Relaxed structures: GaAl3N4

In GaAl3N4, one Ga atom in 4 was replaced by Si, Ge or In. All runs used one cell of 32 atoms, in which the atoms and the lattice relaxed.

Si substituting for Ga in GaAl3N4 (P21), 1 in 4, relaxed in r2SCAN:
32
Lattice="-5.3956 5.0533 0.0015 5.3958 5.0536 0.0028 -0.0006 5.0508 -6.2242" pbc="T T T"
Al -0.445 5.057 -5.464
N 3.079 9.619 -5.546
N -0.386 6.952 -5.449
Ga -2.241 7.576 -5.436
Ga 3.15 7.588 -5.442
N -2.207 9.543 -5.383
Al -0.418 10.117 -5.416
N -0.389 12.006 -5.44
N 0.435 4.431 -3.906
Al 0.447 7.579 -3.875
N 0.446 9.485 -3.866
Al -3.176 10.127 -3.867
Al 2.231 10.119 -3.881
Al 0.448 12.634 -3.875
N -3.171 6.96 -3.834
N 2.222 6.963 -3.846
N -2.201 4.404 -2.381
Al -0.429 5.063 -2.356
N -0.471 6.967 -2.336
N 4.943 6.962 -2.32
Al -2.253 7.582 -2.323
Al 3.161 7.565 -2.347
Al -0.451 10.108 -2.319
N -2.301 9.526 -2.243
Al 0.456 2.525 -0.783
N 0.541 4.47 -0.778
Ga -3.142 5.055 -0.781
Si 2.225 5.076 -0.806
N 2.214 6.855 -0.839
N -3.165 7.004 -0.811
Al 0.433 7.56 -0.79
N 0.408 9.451 -0.78

Si substituting for Ga in GaAl3N4 (P21), 1 in 4, relaxed in PBEsol:
32
Lattice="-5.4018 5.0582 0.0008 5.4032 5.0596 0.0007 0.0007 5.0579 -6.2328" pbc="T T T"
Al -0.444 5.065 -5.471
N -0.392 6.965 -5.461
Ga 3.155 7.601 -5.451
N 3.088 9.622 -5.55
Ga -2.242 7.582 -5.442
N -2.21 9.542 -5.403
Al -0.417 10.128 -5.429
N -0.397 12.022 -5.449
N 0.438 4.438 -3.912
N 2.227 6.969 -3.859
Al 0.447 7.588 -3.884
N 0.447 9.496 -3.874
Al -3.175 10.133 -3.88
Al 2.236 10.131 -3.886
Al 0.448 12.649 -3.883
N -3.173 6.97 -3.845
N -2.206 4.41 -2.38
Al -0.431 5.069 -2.359
Al 3.164 7.573 -2.351
N -0.468 6.976 -2.341
N 4.951 6.973 -2.326
Al -2.253 7.595 -2.328
Al -0.45 10.121 -2.324
N -2.304 9.542 -2.246
Al 0.457 2.532 -0.787
N 0.546 4.479 -0.781
Ga -3.147 5.063 -0.785
Si 2.233 5.08 -0.799
N 2.223 6.865 -0.83
N -3.167 7.011 -0.811
Al 0.435 7.567 -0.791
N 0.414 9.461 -0.782

Ge substituting for Ga in GaAl3N4 (P21), 1 in 4, relaxed in r2SCAN:
32
Lattice="-5.4268 5.057 0.0089 5.4429 5.0742 -0.0023 0.0145 5.0615 -6.2552" pbc="T T T"
Al -0.414 5.058 -5.454
Ga 3.193 7.584 -5.464
N -0.369 12.034 -5.471
N -0.383 6.951 -5.448
Ga -2.217 7.631 -5.442
N -2.237 9.588 -5.412
N 3.217 9.56 -5.448
Al -0.438 10.13 -5.449
N 0.475 4.439 -3.894
N -3.174 6.964 -3.873
N 2.261 6.977 -3.858
Al 0.475 7.594 -3.888
N 0.488 9.507 -3.913
Al -3.165 10.136 -3.884
Al 2.272 10.144 -3.91
Al 0.484 12.658 -3.896
N -2.24 4.453 -2.402
Al -0.457 5.06 -2.358
N 4.99 6.971 -2.364
Al -2.236 7.571 -2.353
Al 3.212 7.632 -2.362
N -2.195 9.474 -2.396
Al -0.417 10.124 -2.364
N -0.434 6.971 -2.333
Al 0.42 2.502 -0.786
N 0.328 4.389 -0.772
Ga -3.164 5.059 -0.789
Ge 2.245 5.081 -0.809
N -3.186 7.03 -0.815
N 2.284 7.089 -0.808
Al 0.456 7.614 -0.784
N 0.416 9.514 -0.779

Ge substituting for Ga in GaAl3N4 (P21), 1 in 4, relaxed in PBEsol:
32
Lattice="-5.4343 5.0658 0.0056 5.4448 5.077 -0.0013 0.0093 5.0687 -6.2669" pbc="T T T"
Al -0.42 5.066 -5.464
N -0.392 6.964 -5.462
Ga -2.228 7.639 -5.456
Ga 3.19 7.592 -5.472
N 3.208 9.568 -5.459
Al -0.442 10.144 -5.462
N -0.382 12.05 -5.484
N -2.244 9.597 -5.431
N 0.471 4.445 -3.904
N -3.183 6.976 -3.885
N 2.257 6.985 -3.867
Al 0.467 7.603 -3.897
N 0.479 9.519 -3.921
Al -3.175 10.15 -3.898
Al 2.267 10.154 -3.914
Al 0.474 12.673 -3.907
N -2.246 4.459 -2.401
Al -0.459 5.069 -2.366
N 4.991 6.979 -2.366
Al -2.245 7.582 -2.36
Al 3.208 7.637 -2.365
N -2.216 9.493 -2.392
Al -0.427 10.137 -2.369
N -0.441 6.981 -2.339
Al 0.422 2.507 -0.788
N 0.36 4.409 -0.779
Ga -3.171 5.07 -0.791
Ge 2.25 5.082 -0.804
N -3.192 7.04 -0.815
N 2.276 7.073 -0.811
Al 0.45 7.622 -0.788
N 0.412 9.525 -0.783

In substituting for Ga in GaAl3N4 (P21), 1 in 4, relaxed in r2SCAN:
32
Lattice="-5.4492 5.0692 0.0005 5.4491 5.0691 -0.0019 0.0013 5.07 -6.2929" pbc="T T T"
Al -0.417 5.066 -5.465
N -0.412 6.97 -5.487
Ga -2.26 7.647 -5.483
Ga 3.199 7.576 -5.476
N -2.269 9.603 -5.475
Al -0.465 10.136 -5.494
N -0.387 12.041 -5.509
N 3.278 9.514 -5.351
N 0.479 9.514 -3.953
N 0.481 4.445 -3.908
N -3.201 6.966 -3.907
N 2.248 6.968 -3.88
Al 0.463 7.598 -3.921
Al -3.179 10.139 -3.936
Al 2.268 10.137 -3.914
Al 0.463 12.667 -3.925
N -2.171 9.452 -2.521
N -2.266 4.471 -2.396
Al -0.479 5.063 -2.374
N -0.445 6.976 -2.358
N 4.978 6.977 -2.38
Al -2.248 7.575 -2.392
Al 3.189 7.644 -2.379
Al -0.435 10.134 -2.404
Al 0.407 2.504 -0.796
N 0.26 4.386 -0.789
Ga -3.192 5.08 -0.798
In 2.267 5.055 -0.798
N -3.203 7.065 -0.825
N 2.253 7.183 -0.824
Al 0.43 7.642 -0.796
N 0.385 9.546 -0.792

In substituting for Ga in GaAl3N4 (P21), 1 in 4, relaxed in PBEsol:
32
Lattice="-5.4558 5.0752 0.0007 5.4557 5.0751 -0.002 0.0015 5.076 -6.2998" pbc="T T T"
Al -0.418 5.073 -5.472
N -0.416 6.979 -5.493
Ga 3.202 7.584 -5.483
Ga -2.261 7.656 -5.488
N -2.272 9.612 -5.483
Al -0.465 10.148 -5.5
N -0.39 12.056 -5.515
N 3.279 9.523 -5.362
N 0.478 9.526 -3.957
N 0.48 4.45 -3.913
N -3.204 6.975 -3.913
N 2.252 6.977 -3.886
Al 0.462 7.608 -3.925
Al 2.27 10.149 -3.92
Al -3.184 10.151 -3.94
Al 0.463 12.682 -3.93
N -2.176 9.463 -2.52
N -2.269 4.477 -2.397
Al -0.478 5.07 -2.378
N -0.444 6.985 -2.36
N 4.985 6.986 -2.383
Al -2.251 7.581 -2.392
Al 3.195 7.653 -2.383
Al -0.435 10.146 -2.406
Al 0.41 2.506 -0.796
N 0.265 4.392 -0.79
Ga -3.195 5.086 -0.799
In 2.269 5.065 -0.799
N -3.206 7.068 -0.823
N 2.257 7.19 -0.822
Al 0.431 7.651 -0.797
N 0.389 9.559 -0.793
